Relaxed structures: BaWO4

In BaWO4, every Ba atom was replaced by Mg, Ca or Zn. Each began in the structure of BaWO4, and the atoms and the lattice relaxed within its symmetry.

MgWO4 (I41/a), unstable to distortion according to a learned potential, relaxed in HSE06:
{"group": "I4_1/a", "origin": 2, "cell": {"a": 4.928, "c": 10.845}, "sites": [["Mg", "4a", 0, 0.25, 0.125], ["O", "16f", 0.1829, 0.0014, 0.2899], ["W", "4b", 0, 0.25, 0.625]]}

CaWO4 (I41/a), relaxed in HSE06:
{"group": "I4_1/a", "origin": 2, "cell": {"a": 5.263, "c": 11.404}, "sites": [["Ca", "4a", 0, 0.25, 0.125], ["O", "16f", 0.1499, 0.4906, 0.7101], ["W", "4b", 0, 0.25, 0.625]]}

ZnWO4 (I41/a), unstable to distortion according to a learned potential, relaxed in HSE06:
{"group": "I4_1/a", "origin": 2, "cell": {"a": 4.787, "c": 12.24}, "sites": [["O", "16f", 0.2152, 0.0063, 0.6967], ["W", "4b", 0, 0.25, 0.625], ["Zn", "4a", 0, 0.25, 0.125]]}

ZnWO4 (I41/a), unstable to distortion according to a learned potential, relaxed in PBEsol (doubtful: it relaxed to a cell whose proportions differ from the given one's by over 8%):
{"group": "I4_1/a", "origin": 2, "cell": {"a": 4.816, "c": 11.306}, "sites": [["O", "16f", 0.2219, 0.0073, 0.7025], ["W", "4b", 0, 0.25, 0.625], ["Zn", "4a", 0, 0.25, 0.125]]}

ZnWO4 (I41/a), unstable to distortion according to a learned potential, relaxed in r2SCAN:
{"group": "I4_1/a", "origin": 2, "cell": {"a": 4.814, "c": 11.555}, "sites": [["O", "16f", 0.2167, 0.0052, 0.7008], ["W", "4b", 0, 0.25, 0.625], ["Zn", "4a", 0, 0.25, 0.125]]}
